Relaxed structures: Mn3FeP4

In Mn3FeP4, every P atom was replaced by As or Sb. Each began in the structure of Mn3FeP4, and the atoms and the lattice relaxed within its symmetry.

Mn3FeAs4 (Pm), held on the lattice of Mn3FeP4, spin-polarized, relaxed in PBE:
{"group": "Pm", "cell": {"a": 5.172, "b": 3.136, "c": 5.817, "beta": 90.01}, "sites": [["As", "1a", 0.191, 0, 0.4235], ["As", "1a", 0.6885, 0, 0.0767], ["As", "1b", 0.3112, 0.5, 0.9285], ["As", "1b", 0.8121, 0.5, 0.5704], ["Fe", "1b", 0.4927, 0.5, 0.3092], ["Mn", "1a", 0.006, 0, 0.8063], ["Mn", "1a", 0.5066, 0, 0.6956], ["Mn", "1b", 0.9918, 0.5, 0.1898]]}
